Relaxed structures: NiCu5

Films of NiCu5 with (100) faces were cut to different thicknesses. Each has the bulk's composition, and bare surfaces. Indices refer to the conventional cell of the ordered crystal (C2/m). On the cubic axes of the simpler crystal in which Ni and Cu aren't told apart, (100) is of the type {110}. The in-plane lattice was held at the bulk's, and all atoms relaxed.

NiCu5 (C2/m), relaxed in r2SCAN (VASP):
{"group": "C2/m", "cell": {"a": 8.341, "b": 2.523, "c": 7.095, "beta": 115.13}, "sites": [["Cu", "2c", 0, 0, 0.5], ["Cu", "4i", 0.1657, 0.5, 0.8357], ["Cu", "4i", 0.1662, 0.5, 0.3301], ["Ni", "2a", 0, 0, 0]]}

NiCu5 (C2/m), relaxed in PBEsol (VASP):
{"group": "C2/m", "cell": {"a": 8.31, "b": 2.513, "c": 7.073, "beta": 115.15}, "sites": [["Cu", "2c", 0, 0, 0.5], ["Cu", "4i", 0.1658, 0.5, 0.8355], ["Cu", "4i", 0.1662, 0.5, 0.3303], ["Ni", "2a", 0, 0, 0]]}

The (100) surface of NiCu5 (C2/m), 3.8 Å film, relaxed in r2SCAN (VASP):
6
Lattice="7.0946 0 0 0 2.5226 0 0 0 15.5004" pbc="T T F"
Cu 0.042 0 6.55
Cu 3.5 0 6.55
Ni 1.771 1.261 7.75
Cu 5.318 1.261 7.75
Cu 0.042 0 8.95
Cu 3.5 0 8.95

The (100) surface of NiCu5 (C2/m), 3.8 Å film, relaxed in PBEsol (VASP):
6
Lattice="7.073 0 0 0 2.5133 0 0 0 15.5004" pbc="T T F"
Cu 0.04 0 6.551
Cu 3.491 0 6.551
Ni 1.766 1.257 7.75
Cu 5.302 1.257 7.75
Cu 0.04 0 8.949
Cu 3.491 0 8.949

The (100) surface of NiCu5 (C2/m), 7.5 Å film, relaxed in r2SCAN (VASP):
12
Lattice="7.0946 0 0 0 2.5226 0 0 0 19.2619" pbc="T T F"
Cu 0.081 0 6.565
Cu 3.458 0 6.566
Cu 5.32 1.261 7.634
Ni 1.767 1.261 7.776
Cu 3.549 0 8.996
Cu 7.085 0 9.015
Cu 5.323 1.261 10.247
Cu 1.764 1.261 10.265
Ni 3.546 0 11.486
Cu 7.088 0 11.628
Cu 1.855 1.261 12.696
Cu 5.233 1.261 12.696

The (100) surface of NiCu5 (C2/m), 7.5 Å film, relaxed in PBEsol (VASP):
12
Lattice="7.073 0 0 0 2.5133 0 0 0 19.2619" pbc="T T F"
Cu 0.081 0 6.573
Cu 3.448 0 6.573
Cu 5.304 1.257 7.645
Ni 1.761 1.257 7.782
Cu 3.538 0 8.998
Cu 7.065 0 9.018
Cu 5.305 1.257 10.244
Cu 1.759 1.257 10.264
Ni 3.536 0 11.479
Cu 7.065 0 11.617
Cu 1.849 1.257 12.689
Cu 5.216 1.257 12.689

The (100) surface of NiCu5 (C2/m), 11.3 Å film, relaxed in r2SCAN (VASP):
18
Lattice="7.0946 0 0 0 2.5226 0 0 0 23.0233" pbc="T T F"
Cu 0.082 0 6.548
Cu 3.456 0 6.555
Cu 5.319 1.261 7.627
Ni 1.765 1.261 7.761
Cu 3.55 0 8.996
Cu 7.083 0 8.999
Cu 1.788 1.261 10.263
Cu 5.297 1.261 10.25
Ni 3.542 0 11.512
Cu 7.089 0 11.512
Cu 1.787 1.261 12.773
Cu 5.296 1.261 12.76
Cu 0.001 0 14.025
Cu 3.534 0 14.028
Ni 5.319 1.261 15.262
Cu 1.765 1.261 15.396
Cu 3.628 0 16.469
Cu 7.002 0 16.475

The (100) surface of NiCu5 (C2/m), 11.3 Å film, relaxed in PBEsol (VASP):
18
Lattice="7.073 0 0 0 2.5133 0 0 0 23.0233" pbc="T T F"
Cu 0.082 0 6.562
Cu 3.443 0 6.569
Cu 5.302 1.257 7.64
Ni 1.759 1.257 7.777
Cu 3.538 0 9.005
Cu 7.061 0 9.008
Cu 1.782 1.257 10.269
Cu 5.281 1.257 10.252
Ni 3.531 0 11.512
Cu 7.068 0 11.512
Cu 1.782 1.257 12.772
Cu 5.28 1.257 12.754
Cu 0.002 0 14.016
Cu 3.525 0 14.018
Ni 5.303 1.257 15.247
Cu 1.761 1.257 15.383
Cu 3.619 0 16.455
Cu 6.98 0 16.461

The (100) surface of NiCu5 (C2/m), 15.0 Å film, relaxed in r2SCAN (VASP):
24
Lattice="7.0946 0 0 0 2.5226 0 0 0 26.7847" pbc="T T F"
Cu 0.088 0 6.544
Cu 3.448 0 6.547
Cu 5.318 1.261 7.614
Ni 1.765 1.261 7.764
Cu 3.551 0 8.983
Cu 7.081 0 8.992
Cu 5.294 1.261 10.243
Cu 1.791 1.261 10.257
Ni 3.544 0 11.499
Cu 7.087 0 11.502
Cu 1.786 1.261 12.762
Cu 5.297 1.261 12.762
Cu 3.558 0 14.023
Cu 7.069 0 14.022
Cu 1.768 1.261 15.283
Ni 5.311 1.261 15.285
Cu 3.561 0 16.541
Cu 7.064 0 16.528
Cu 1.775 1.261 17.793
Cu 5.304 1.261 17.801
Ni 7.09 0 19.021
Cu 3.537 0 19.171
Cu 1.673 1.261 20.24
Cu 5.407 1.261 20.237

The (100) surface of NiCu5 (C2/m), 15.0 Å film, relaxed in PBEsol (VASP):
24
Lattice="7.073 0 0 0 2.5133 0 0 0 26.7847" pbc="T T F"
Cu 0.084 0 6.567
Cu 3.442 0 6.571
Cu 5.302 1.257 7.642
Ni 1.76 1.257 7.783
Cu 3.539 0 9.002
Cu 7.061 0 9.008
Cu 1.785 1.257 10.27
Cu 5.279 1.257 10.254
Ni 3.534 0 11.507
Cu 7.065 0 11.509
Cu 1.781 1.257 12.764
Cu 5.281 1.257 12.764
Cu 3.547 0 14.021
Cu 7.048 0 14.021
Cu 1.763 1.257 15.276
Ni 5.294 1.257 15.278
Cu 3.549 0 16.53
Cu 7.043 0 16.515
Cu 1.767 1.257 17.776
Cu 5.289 1.257 17.783
Ni 7.069 0 19.002
Cu 3.526 0 19.142
Cu 1.671 1.257 20.218
Cu 5.386 1.257 20.214
